Computed properties of Zn7S6Se (R3m)

Zn7S6Se was built from Cd7S6Se (R3m; itself made from CdS by substitution) by replacing Cd by Zn.

The geometry is from PBE (VASP, 450 eV cutoff) under symmetry constraints. Values from the machine-learned potential SevenNet-l3i5 follow a separate relaxation.

Computing times, on virtual CPUs of a shared server
Method | k-points | One run
PBE (VASP) | 7×7×7 | 2.5 min on 8 CPUs
SevenNet-l3i5 | n/a | under 1 s on 1 CPU
One run is the wall time to compute the 14-atom cell from scratch, at fixed geometry with those k-points, plus any analysis of its bands, orbitals and charges, which differs between methods.

The formation energy's elemental references include the S8 molecule.

data_Zn7S6Se
_symmetry_space_group_name_H-M 'R3m'
_symmetry_Int_Tables_number 160
_cell_length_a 3.88
_cell_length_b 3.88
_cell_length_c 66.551
_cell_angle_alpha 90
_cell_angle_beta 90
_cell_angle_gamma 120
loop_
_atom_site_label
_atom_site_fract_x
_atom_site_fract_y
_atom_site_fract_z
S1 0 0 0.0367
S2 0 0 0.7504
S3 0 0 0.464
S4 0 0 0.1777
S5 0 0 0.8914
S6 0 0 0.3229
Se1 0 0 0.6068
Zn1 0 0 0.0012
Zn2 0 0 0.7149
Zn3 0 0 0.4286
Zn4 0 0 0.1423
Zn5 0 0 0.8559
Zn6 0 0 0.5696
Zn7 0 0 0.2876

Property | PBE | SevenNet-l3i5
Band gap (eV) | 1.46 | n/a
Formation energy (eV/atom) | −0.784 | −0.798
Volume per atom (Å³) | 20.65 | 20.72
Bulk modulus (GPa) | n/a | 68
Harmonic-mean electron mass (m_e) | 0.156 | n/a
Harmonic-mean hole mass (m_e) | 0.42 | n/a

In PBE the gap is direct; the valence edge is mainly Se p; the conduction edge is mainly Zn s and S s. Local-orbital LDA in the program CP2K disagrees on the volume per atom, giving 19.13 Å³.

The measured band gap is 3.28 eV (Sozanskyi et al., 2024; on samples of about this composition whose sites are disordered), while PBE gives 1.46 eV.

At 0 K, SevenNet-l3i5 finds no imaginary vibration in a supercell of 56 atoms.